Relaxed structures: Ga5AlPAs5

In Ga5AlPAs5, every As atom was replaced by N, Sb or Bi. Each began in the structure of Ga5AlPAs5, and the atoms and the lattice relaxed within its symmetry.

Ga5AlPAs5 (P3m1), relaxed in r2SCAN:
{"group": "P3m1", "cell": {"a": 3.97, "c": 19.644}, "sites": [["Al", "1a", 0, 0, 0.5003], ["As", "1a", 0, 0, 0.2898], ["As", "1a", 0, 0, 0.6259], ["As", "1c", "2/3", "1/3", 0.1218], ["As", "1c", "2/3", "1/3", 0.4579], ["As", "1c", "2/3", "1/3", 0.7942], ["Ga", "1a", 0, 0, 0.1646], ["Ga", "1a", 0, 0, 0.8372], ["Ga", "1c", "2/3", "1/3", 0.3326], ["Ga", "1c", "2/3", "1/3", 0.6691], ["Ga", "1c", "2/3", "1/3", 0.9963], ["P", "1a", 0, 0, 0.9582]]}

Ga5AlPAs5 (P3m1), relaxed in r2SCAN+SOC:
{"group": "P3m1", "cell": {"a": 3.97, "c": 19.644}, "sites": [["Al", "1a", 0, 0, 0.5003], ["As", "1a", 0, 0, 0.2898], ["As", "1a", 0, 0, 0.6259], ["As", "1c", "2/3", "1/3", 0.1218], ["As", "1c", "2/3", "1/3", 0.4579], ["As", "1c", "2/3", "1/3", 0.7942], ["Ga", "1a", 0, 0, 0.1646], ["Ga", "1a", 0, 0, 0.8372], ["Ga", "1c", "2/3", "1/3", 0.3326], ["Ga", "1c", "2/3", "1/3", 0.6691], ["Ga", "1c", "2/3", "1/3", 0.9963], ["P", "1a", 0, 0, 0.9582]]}

Ga5AlPN5 (P3m1), relaxed in r2SCAN:
{"group": "P3m1", "cell": {"a": 3.266, "c": 16.191}, "sites": [["Al", "1a", 0, 0, 0.4951], ["Ga", "1a", 0, 0, 0.1822], ["Ga", "1a", 0, 0, 0.8083], ["Ga", "1c", "2/3", "1/3", 0.0247], ["Ga", "1c", "2/3", "1/3", 0.3407], ["Ga", "1c", "2/3", "1/3", 0.6498], ["N", "1a", 0, 0, 0.3031], ["N", "1a", 0, 0, 0.6122], ["N", "1c", "2/3", "1/3", 0.1447], ["N", "1c", "2/3", "1/3", 0.462], ["N", "1c", "2/3", "1/3", 0.7711], ["P", "1a", 0, 0, 0.9541]]}

Ga5AlPN5 (P3m1), relaxed in PBEsol:
{"group": "P3m1", "cell": {"a": 3.261, "c": 16.217}, "sites": [["Al", "1a", 0, 0, 0.495], ["Ga", "1a", 0, 0, 0.1825], ["Ga", "1a", 0, 0, 0.8079], ["Ga", "1c", "2/3", "1/3", 0.0252], ["Ga", "1c", "2/3", "1/3", 0.3408], ["Ga", "1c", "2/3", "1/3", 0.6497], ["N", "1a", 0, 0, 0.3032], ["N", "1a", 0, 0, 0.6122], ["N", "1c", "2/3", "1/3", 0.1449], ["N", "1c", "2/3", "1/3", 0.4619], ["N", "1c", "2/3", "1/3", 0.771], ["P", "1a", 0, 0, 0.9535]]}

Ga5AlPN5 (P3m1), relaxed in r2SCAN+SOC:
{"group": "P3m1", "cell": {"a": 3.265, "c": 16.189}, "sites": [["Al", "1a", 0, 0, 0.4951], ["Ga", "1a", 0, 0, 0.1822], ["Ga", "1a", 0, 0, 0.8083], ["Ga", "1c", "2/3", "1/3", 0.0247], ["Ga", "1c", "2/3", "1/3", 0.3407], ["Ga", "1c", "2/3", "1/3", 0.6498], ["N", "1a", 0, 0, 0.3031], ["N", "1a", 0, 0, 0.6122], ["N", "1c", "2/3", "1/3", 0.1447], ["N", "1c", "2/3", "1/3", 0.462], ["N", "1c", "2/3", "1/3", 0.7712], ["P", "1a", 0, 0, 0.9541]]}

Ga5AlPSb5 (P3m1), relaxed in PBEsol:
{"group": "P3m1", "cell": {"a": 4.237, "c": 20.976}, "sites": [["Al", "1a", 0, 0, 0.5022], ["Ga", "1a", 0, 0, 0.1602], ["Ga", "1a", 0, 0, 0.8449], ["Ga", "1c", "2/3", "1/3", 0.3306], ["Ga", "1c", "2/3", "1/3", 0.6741], ["Ga", "1c", "2/3", "1/3", 0.9891], ["P", "1a", 0, 0, 0.9582], ["Sb", "1a", 0, 0, 0.2864], ["Sb", "1a", 0, 0, 0.6294], ["Sb", "1c", "2/3", "1/3", 0.1161], ["Sb", "1c", "2/3", "1/3", 0.4568], ["Sb", "1c", "2/3", "1/3", 0.7999]]}

Ga5AlPSb5 (P3m1), relaxed in r2SCAN+SOC:
{"group": "P3m1", "cell": {"a": 4.253, "c": 21.056}, "sites": [["Al", "1a", 0, 0, 0.5021], ["Ga", "1a", 0, 0, 0.1604], ["Ga", "1a", 0, 0, 0.8447], ["Ga", "1c", "2/3", "1/3", 0.3308], ["Ga", "1c", "2/3", "1/3", 0.6739], ["Ga", "1c", "2/3", "1/3", 0.9894], ["P", "1a", 0, 0, 0.9578], ["Sb", "1a", 0, 0, 0.2866], ["Sb", "1a", 0, 0, 0.6292], ["Sb", "1c", "2/3", "1/3", 0.1164], ["Sb", "1c", "2/3", "1/3", 0.457], ["Sb", "1c", "2/3", "1/3", 0.7996]]}

Ga5AlPBi5 (P3m1), relaxed in PBEsol:
{"group": "P3m1", "cell": {"a": 4.362, "c": 21.625}, "sites": [["Al", "1a", 0, 0, 0.5029], ["Bi", "1a", 0, 0, 0.2848], ["Bi", "1a", 0, 0, 0.6303], ["Bi", "1c", "2/3", "1/3", 0.1132], ["Bi", "1c", "2/3", "1/3", 0.457], ["Bi", "1c", "2/3", "1/3", 0.8022], ["Ga", "1a", 0, 0, 0.1579], ["Ga", "1a", 0, 0, 0.8489], ["Ga", "1c", "2/3", "1/3", 0.3303], ["Ga", "1c", "2/3", "1/3", 0.6763], ["Ga", "1c", "2/3", "1/3", 0.9854], ["P", "1a", 0, 0, 0.9587]]}

Ga5AlPBi5 (P3m1), relaxed in r2SCAN+SOC:
{"group": "P3m1", "cell": {"a": 4.386, "c": 21.731}, "sites": [["Al", "1a", 0, 0, 0.503], ["Bi", "1a", 0, 0, 0.285], ["Bi", "1a", 0, 0, 0.6303], ["Bi", "1c", "2/3", "1/3", 0.113], ["Bi", "1c", "2/3", "1/3", 0.4575], ["Bi", "1c", "2/3", "1/3", 0.8021], ["Ga", "1a", 0, 0, 0.1577], ["Ga", "1a", 0, 0, 0.8491], ["Ga", "1c", "2/3", "1/3", 0.3306], ["Ga", "1c", "2/3", "1/3", 0.6762], ["Ga", "1c", "2/3", "1/3", 0.9849], ["P", "1a", 0, 0, 0.9587]]}

Ga5AlPSb5 (P3m1), held on the lattice of Ga5AlPAs5, relaxed in r2SCAN:
{"group": "P3m1", "cell": {"a": 3.97, "c": 19.646}, "sites": [["Al", "1a", 0, 0, 0.5025], ["Ga", "1a", 0, 0, 0.1601], ["Ga", "1a", 0, 0, 0.8462], ["Ga", "1c", "2/3", "1/3", 0.3306], ["Ga", "1c", "2/3", "1/3", 0.6746], ["Ga", "1c", "2/3", "1/3", 0.988], ["P", "1a", 0, 0, 0.9605], ["Sb", "1a", 0, 0, 0.2856], ["Sb", "1a", 0, 0, 0.6291], ["Sb", "1c", "2/3", "1/3", 0.115], ["Sb", "1c", "2/3", "1/3", 0.456], ["Sb", "1c", "2/3", "1/3", 0.7999]]}

Ga5AlPSb5 (P3m1), held on the lattice of Ga5AlPAs5, relaxed in PBEsol:
{"group": "P3m1", "cell": {"a": 3.964, "c": 19.61}, "sites": [["Al", "1a", 0, 0, 0.5028], ["Ga", "1a", 0, 0, 0.1595], ["Ga", "1a", 0, 0, 0.847], ["Ga", "1c", "2/3", "1/3", 0.3303], ["Ga", "1c", "2/3", "1/3", 0.6751], ["Ga", "1c", "2/3", "1/3", 0.987], ["P", "1a", 0, 0, 0.9614], ["Sb", "1a", 0, 0, 0.2851], ["Sb", "1a", 0, 0, 0.6294], ["Sb", "1c", "2/3", "1/3", 0.1142], ["Sb", "1c", "2/3", "1/3", 0.4558], ["Sb", "1c", "2/3", "1/3", 0.8005]]}

Ga5AlPSb5 (P3m1), held on the lattice of Ga5AlPAs5, relaxed in r2SCAN+SOC:
{"group": "P3m1", "cell": {"a": 3.97, "c": 19.645}, "sites": [["Al", "1a", 0, 0, 0.5025], ["Ga", "1a", 0, 0, 0.16], ["Ga", "1a", 0, 0, 0.8463], ["Ga", "1c", "2/3", "1/3", 0.3306], ["Ga", "1c", "2/3", "1/3", 0.6746], ["Ga", "1c", "2/3", "1/3", 0.9879], ["P", "1a", 0, 0, 0.9606], ["Sb", "1a", 0, 0, 0.2856], ["Sb", "1a", 0, 0, 0.6291], ["Sb", "1c", "2/3", "1/3", 0.1149], ["Sb", "1c", "2/3", "1/3", 0.456], ["Sb", "1c", "2/3", "1/3", 0.7999]]}
